Relaxed structures: Hf4Ti4C5

In Hf4Ti4C5, one C atom in 10 (site 3 of 3) was replaced by Si, P or Cl. All runs used one cell of 26 atoms, in which the atoms and the lattice relaxed.

Hf4Ti4C5 (R3m), relaxed in PBEsol:
{"group": "R3m", "cell": {"a": 6.303, "c": 15.373}, "sites": [["C", "3a", 0, 0, 0.0039], ["C", "3a", 0, 0, 0.4903], ["C", "9b", 0.1715, 0.3429, 0.8328], ["Hf", "3a", 0, 0, 0.7536], ["Hf", "9b", 0.1677, 0.3355, 0.5813], ["Ti", "3a", 0, 0, 0.2415], ["Ti", "9b", 0.0153, 0.5077, 0.7562]]}

Hf4Ti4C5 (R3m), relaxed in r2SCAN+SOC:
{"group": "R3m", "cell": {"a": 6.345, "c": 15.48}, "sites": [["C", "3a", 0, 0, 0.0037], ["C", "3a", 0, 0, 0.4904], ["C", "9b", 0.1713, 0.3426, 0.8327], ["Hf", "3a", 0, 0, 0.754], ["Hf", "9b", 0.1678, 0.3357, 0.5812], ["Ti", "3a", 0, 0, 0.2411], ["Ti", "9b", 0.0154, 0.5077, 0.7563]]}

Hf4Ti4C5 (R3m), relaxed in HSE06:
{"group": "R3m", "cell": {"a": 6.33, "c": 15.471}, "sites": [["C", "3a", 0, 0, 0.5106], ["C", "3a", 0, 0, 0.9955], ["C", "9b", 0.0116, 0.5058, 0.5009], ["Hf", "3a", 0, 0, 0.2455], ["Hf", "9b", 0.0021, 0.501, 0.7522], ["Ti", "3a", 0, 0, 0.7593], ["Ti", "9b", 0.1746, 0.3492, 0.5766]]}

Hf4Ti4C5 (R3m), relaxed in HISS:
{"group": "R3m", "cell": {"a": 6.31, "c": 15.434}, "sites": [["C", "3a", 0, 0, 0.511], ["C", "3a", 0, 0, 0.9953], ["C", "9b", 0.0124, 0.5062, 0.501], ["Hf", "3a", 0, 0, 0.2453], ["Hf", "9b", 0.0018, 0.5009, 0.7521], ["Ti", "3a", 0, 0, 0.7594], ["Ti", "9b", 0.1745, 0.3489, 0.5766]]}

Si substituting for C (site 3 of 3) in Hf4Ti4C5 (R3m), 1 in 10, relaxed in r2SCAN:
{"group": "R3m", "cell": {"a": 6.399, "c": 32.151}, "sites": [["C", "3a", 0, 0, 0.2407], ["C", "3a", 0, 0, 0.5019], ["C", "3a", 0, 0, 0.7509], ["C", "9b", 0.0059, 0.5029, 0.752], ["C", "9b", 0.0096, 0.5048, 0.2471], ["Hf", "3a", 0, 0, 0.3783], ["Hf", "3a", 0, 0, 0.876], ["Hf", "9b", 0.0071, 0.5035, 0.1257], ["Hf", "9b", 0.1731, 0.3462, 0.951], ["Si", "3a", 0, 0, 0.0031], ["Ti", "3a", 0, 0, 0.1209], ["Ti", "3a", 0, 0, 0.617], ["Ti", "9b", 0.0044, 0.5022, 0.3848], ["Ti", "9b", 0.1764, 0.3529, 0.2098]]}

Si substituting for C (site 3 of 3) in Hf4Ti4C5 (R3m), 1 in 10, relaxed in PBEsol:
{"group": "R3m", "cell": {"a": 6.353, "c": 31.912}, "sites": [["C", "3a", 0, 0, 0.2489], ["C", "3a", 0, 0, 0.498], ["C", "3a", 0, 0, 0.7596], ["C", "9b", 0.1698, 0.3396, 0.5813], ["C", "9b", 0.1717, 0.3434, 0.0862], ["Hf", "3a", 0, 0, 0.1243], ["Hf", "3a", 0, 0, 0.622], ["Hf", "9b", 0.0131, 0.5065, 0.3824], ["Hf", "9b", 0.1701, 0.3401, 0.2076], ["Si", "3a", 0, 0, 0.9968], ["Ti", "3a", 0, 0, 0.3828], ["Ti", "3a", 0, 0, 0.8789], ["Ti", "9b", 0.0193, 0.5097, 0.1237], ["Ti", "9b", 0.1692, 0.3384, 0.9484]]}

Si substituting for C (site 3 of 3) in Hf4Ti4C5 (R3m), 1 in 10, relaxed in HSE06:
{"group": "R3m", "cell": {"a": 6.38, "c": 32.116}, "sites": [["C", "3a", 0, 0, 0.2402], ["C", "3a", 0, 0, 0.5022], ["C", "3a", 0, 0, 0.7504], ["C", "9b", 0.0083, 0.5042, 0.752], ["C", "9b", 0.0118, 0.5059, 0.247], ["Hf", "3a", 0, 0, 0.3783], ["Hf", "3a", 0, 0, 0.8762], ["Hf", "9b", 0.0071, 0.5036, 0.1256], ["Hf", "9b", 0.1733, 0.3466, 0.951], ["Si", "3a", 0, 0, 0.0032], ["Ti", "3a", 0, 0, 0.1208], ["Ti", "3a", 0, 0, 0.6168], ["Ti", "9b", 0.0042, 0.5021, 0.385], ["Ti", "9b", 0.1767, 0.3534, 0.21]]}

Si substituting for C (site 3 of 3) in Hf4Ti4C5 (R3m), 1 in 10, relaxed in HISS:
{"group": "R3m", "cell": {"a": 6.36, "c": 32.021}, "sites": [["C", "3a", 0, 0, 0.2401], ["C", "3a", 0, 0, 0.5023], ["C", "3a", 0, 0, 0.75], ["C", "9b", 0.0092, 0.5046, 0.7519], ["C", "9b", 0.0126, 0.5063, 0.247], ["Hf", "3a", 0, 0, 0.3783], ["Hf", "3a", 0, 0, 0.8764], ["Hf", "9b", 0.007, 0.5035, 0.1256], ["Hf", "9b", 0.1734, 0.3469, 0.9511], ["Si", "3a", 0, 0, 0.0033], ["Ti", "3a", 0, 0, 0.1208], ["Ti", "3a", 0, 0, 0.6169], ["Ti", "9b", 0.0041, 0.502, 0.3849], ["Ti", "9b", 0.1766, 0.3532, 0.2101]]}

P substituting for C (site 3 of 3) in Hf4Ti4C5 (R3m), 1 in 10, relaxed in r2SCAN:
{"group": "R3m", "cell": {"a": 6.39, "c": 31.911}, "sites": [["C", "3a", 0, 0, 0.2416], ["C", "3a", 0, 0, 0.5019], ["C", "3a", 0, 0, 0.7497], ["C", "9b", 0.007, 0.5035, 0.7516], ["C", "9b", 0.0088, 0.5044, 0.2477], ["Hf", "3a", 0, 0, 0.3785], ["Hf", "3a", 0, 0, 0.8761], ["Hf", "9b", 0.006, 0.503, 0.1254], ["Hf", "9b", 0.1721, 0.3442, 0.952], ["P", "3a", 0, 0, 0.0027], ["Ti", "3a", 0, 0, 0.1209], ["Ti", "3a", 0, 0, 0.6174], ["Ti", "9b", 0.0018, 0.5009, 0.3836], ["Ti", "9b", 0.176, 0.352, 0.21]]}

P substituting for C (site 3 of 3) in Hf4Ti4C5 (R3m), 1 in 10, relaxed in PBEsol:
{"group": "R3m", "cell": {"a": 6.343, "c": 31.677}, "sites": [["C", "3a", 0, 0, 0.2501], ["C", "3a", 0, 0, 0.498], ["C", "3a", 0, 0, 0.7584], ["C", "9b", 0.1703, 0.3406, 0.5817], ["C", "9b", 0.1713, 0.3426, 0.0857], ["Hf", "3a", 0, 0, 0.1241], ["Hf", "3a", 0, 0, 0.6217], ["Hf", "9b", 0.0106, 0.5053, 0.3813], ["Hf", "9b", 0.1695, 0.339, 0.2079], ["P", "3a", 0, 0, 0.9971], ["Ti", "3a", 0, 0, 0.3824], ["Ti", "3a", 0, 0, 0.8789], ["Ti", "9b", 0.0183, 0.5092, 0.1234], ["Ti", "9b", 0.1676, 0.3351, 0.9498]]}

P substituting for C (site 3 of 3) in Hf4Ti4C5 (R3m), 1 in 10, relaxed in HSE06:
{"group": "R3m", "cell": {"a": 6.371, "c": 31.871}, "sites": [["C", "3a", 0, 0, 0.2507], ["C", "3a", 0, 0, 0.4978], ["C", "3a", 0, 0, 0.7588], ["C", "9b", 0.1714, 0.3428, 0.5819], ["C", "9b", 0.1721, 0.3442, 0.0857], ["Hf", "3a", 0, 0, 0.1237], ["Hf", "3a", 0, 0, 0.6213], ["Hf", "9b", 0.0111, 0.5055, 0.3813], ["Hf", "9b", 0.1697, 0.3395, 0.2079], ["P", "3a", 0, 0, 0.9971], ["Ti", "3a", 0, 0, 0.3829], ["Ti", "3a", 0, 0, 0.8793], ["Ti", "9b", 0.0193, 0.5097, 0.1231], ["Ti", "9b", 0.1674, 0.3348, 0.9496]]}

P substituting for C (site 3 of 3) in Hf4Ti4C5 (R3m), 1 in 10, relaxed in HISS:
{"group": "R3m", "cell": {"a": 6.35, "c": 31.783}, "sites": [["C", "3a", 0, 0, 0.2411], ["C", "3a", 0, 0, 0.5023], ["C", "3a", 0, 0, 0.7489], ["C", "9b", 0.0103, 0.5052, 0.7514], ["C", "9b", 0.0117, 0.5058, 0.2476], ["Hf", "3a", 0, 0, 0.3787], ["Hf", "3a", 0, 0, 0.8765], ["Hf", "9b", 0.006, 0.503, 0.1255], ["Hf", "9b", 0.1724, 0.3447, 0.9521], ["P", "3a", 0, 0, 0.0029], ["Ti", "3a", 0, 0, 0.1207], ["Ti", "3a", 0, 0, 0.6172], ["Ti", "9b", 0.0014, 0.5007, 0.3837], ["Ti", "9b", 0.1762, 0.3525, 0.2103]]}

Cl substituting for C (site 3 of 3) in Hf4Ti4C5 (R3m), 1 in 10, relaxed in r2SCAN:
{"group": "R3m", "cell": {"a": 6.392, "c": 31.597}, "sites": [["C", "3a", 0, 0, 0.2422], ["C", "3a", 0, 0, 0.502], ["C", "3a", 0, 0, 0.7488], ["C", "9b", 0.0074, 0.5037, 0.2485], ["C", "9b", 0.0085, 0.5043, 0.7508], ["Cl", "3a", 0, 0, 0.0027], ["Hf", "3a", 0, 0, 0.3776], ["Hf", "3a", 0, 0, 0.8761], ["Hf", "9b", 0.0059, 0.503, 0.1252], ["Hf", "9b", 0.1739, 0.3477, 0.9524], ["Ti", "3a", 0, 0, 0.1206], ["Ti", "3a", 0, 0, 0.6187], ["Ti", "9b", 0.0055, 0.5027, 0.3831], ["Ti", "9b", 0.1762, 0.3525, 0.2104]]}

Cl substituting for C (site 3 of 3) in Hf4Ti4C5 (R3m), 1 in 10, relaxed in PBEsol:
{"group": "R3m", "cell": {"a": 6.342, "c": 31.362}, "sites": [["C", "3a", 0, 0, 0.2423], ["C", "3a", 0, 0, 0.5021], ["C", "3a", 0, 0, 0.7487], ["C", "9b", 0.0083, 0.5042, 0.2484], ["C", "9b", 0.0086, 0.5043, 0.7509], ["Cl", "3a", 0, 0, 0.0028], ["Hf", "3a", 0, 0, 0.3774], ["Hf", "3a", 0, 0, 0.8759], ["Hf", "9b", 0.0054, 0.5027, 0.1251], ["Hf", "9b", 0.1732, 0.3464, 0.9526], ["Ti", "3a", 0, 0, 0.1209], ["Ti", "3a", 0, 0, 0.6189], ["Ti", "9b", 0.0041, 0.5021, 0.3828], ["Ti", "9b", 0.1759, 0.3518, 0.2104]]}

Cl substituting for C (site 3 of 3) in Hf4Ti4C5 (R3m), 1 in 10, relaxed in r2SCAN+SOC:
{"group": "R3m", "cell": {"a": 6.389, "c": 31.585}, "sites": [["C", "3a", 0, 0, 0.2422], ["C", "3a", 0, 0, 0.502], ["C", "3a", 0, 0, 0.7488], ["C", "9b", 0.0073, 0.5036, 0.2485], ["C", "9b", 0.0084, 0.5042, 0.7508], ["Cl", "3a", 0, 0, 0.0026], ["Hf", "3a", 0, 0, 0.3777], ["Hf", "3a", 0, 0, 0.8761], ["Hf", "9b", 0.006, 0.503, 0.1252], ["Hf", "9b", 0.1738, 0.3476, 0.9524], ["Ti", "3a", 0, 0, 0.1206], ["Ti", "3a", 0, 0, 0.6186], ["Ti", "9b", 0.0055, 0.5028, 0.3831], ["Ti", "9b", 0.1762, 0.3524, 0.2104]]}

Cl substituting for C (site 3 of 3) in Hf4Ti4C5 (R3m), 1 in 10, relaxed in HSE06:
{"group": "R3m", "cell": {"a": 6.372, "c": 31.578}, "sites": [["C", "3a", 0, 0, 0.2419], ["C", "3a", 0, 0, 0.5024], ["C", "3a", 0, 0, 0.7482], ["C", "9b", 0.0098, 0.5049, 0.2483], ["C", "9b", 0.0108, 0.5054, 0.7508], ["Cl", "3a", 0, 0, 0.0029], ["Hf", "3a", 0, 0, 0.3779], ["Hf", "3a", 0, 0, 0.8763], ["Hf", "9b", 0.0059, 0.503, 0.1251], ["Hf", "9b", 0.1734, 0.3468, 0.9523], ["Ti", "3a", 0, 0, 0.1204], ["Ti", "3a", 0, 0, 0.6183], ["Ti", "9b", 0.0041, 0.502, 0.3833], ["Ti", "9b", 0.1765, 0.353, 0.2107]]}

Cl substituting for C (site 3 of 3) in Hf4Ti4C5 (R3m), 1 in 10, relaxed in HISS:
{"group": "R3m", "cell": {"a": 6.353, "c": 31.499}, "sites": [["C", "3a", 0, 0, 0.2521], ["C", "3a", 0, 0, 0.4976], ["C", "3a", 0, 0, 0.7584], ["C", "9b", 0.1718, 0.3435, 0.085], ["C", "9b", 0.1725, 0.3449, 0.5826], ["Cl", "3a", 0, 0, 0.9972], ["Hf", "3a", 0, 0, 0.1236], ["Hf", "3a", 0, 0, 0.6221], ["Hf", "9b", 0.0141, 0.5071, 0.381], ["Hf", "9b", 0.1696, 0.3391, 0.2082], ["Ti", "3a", 0, 0, 0.3817], ["Ti", "3a", 0, 0, 0.8796], ["Ti", "9b", 0.0197, 0.5099, 0.1226], ["Ti", "9b", 0.1687, 0.3375, 0.9499]]}
